NbV2S6 (Cm)

NbV2S6 was modelled from NbS2 (R3m) by replacing 66.7% of the Nb by V in an ordered pattern.

How was it computed?
r2SCAN+D3(BJ): meta-GGA DFT, gave the structure
rVV10: plane-wave DFT, relaxed for itself
HSE06+D3(BJ): hybrid DFT, relaxed for itself

Computing times, on virtual CPUs of a shared Intel Xeon server
Method | k-points | One run
r2SCAN+D3(BJ) | 7×7×6 | 3.4 min on 4 CPUs
rVV10 | 7×7×6 | 2.1 min on 4 CPUs
HSE06+D3(BJ) | 7×7×6 | 4.2 min on 16 CPUs
PBEsol+DMFT (w2dynamics) | 8×8×6 | not given
One run is the wall time to compute the 9-atom cell from scratch, at fixed geometry with those k-points, plus any analysis of its bands, orbitals and charges, which differs between methods. DMFT's k-points and times are for primitive cells, which can have fewer atoms, and one run covers its bands and all the iterations of its loop.

r2SCAN+D3(BJ) tends to overstate a metal's moments. The formation energy's elemental references include the S8 molecule. HSE06+D3(BJ): In tests on layered crystals, this functional made a layer's own lattice about 1% too small, and put the layers about 3% too close. Bulk NbV2S6 was computed with parallel spins. At its relaxed geometry under rVV10, one antiparallel start ends within 15 meV per magnetic atom, so the true order is left open. That test may not hold for r2SCAN+D3(BJ), which finds much larger moments.

Where are the atoms?
The crystal is monoclinic (Cm). Its primitive cell in extended XYZ format, in Å:
9
Lattice="4.8526 -2.8017 0.0045 -4.8524 -2.8013 -0.0023 1.6136 -0.9316 -6.0297" pbc="T T T"
S -1.571 -2.769 -4.528
S 1.613 -2.858 -4.526
S 4.796 -2.769 -4.521
S 0.003 -1.927 -1.507
S 3.182 -1.837 -1.504
S 1.671 -4.642 -1.504
Nb 6.465 -3.733 -6.023
V -0.003 -3.732 -6.029
V 3.231 -3.734 -6.027

What does the calculation predict?
Method | Formation energy (eV/atom) | Spin moment per atom (μB) | Volume per atom (Å³) | Bulk modulus (GPa)
r2SCAN+D3(BJ) | −1.170 | 0.32 | 18.22 | 49
rVV10 | −1.043 | 0.29 | 18.67 | 50
HSE06+D3(BJ) | −1.189 | 0.33 | 17.03 | n/a

It has no band gap in r2SCAN+D3(BJ), and the states at the Fermi level are mainly V d and Nb d. Dynamical mean-field theory (PBEsol+DMFT in w2dynamics; U = 3 eV and J = 0.48 eV on Nb d; U = 4.9 eV and J = 0.64 eV on V d; a static U of 3 eV on S p) describes the paramagnet at 600 K. Such results depend on U and J, and some true Mott insulators stay metals. The paramagnet is a metal whose quasiparticles are damped, so its mass enhancement is rough. It has a mass enhancement of 1.5 and no large unscreened d moment.

What is known of its stability?
At 0 K, rVV10 finds no imaginary vibration at the zone centre.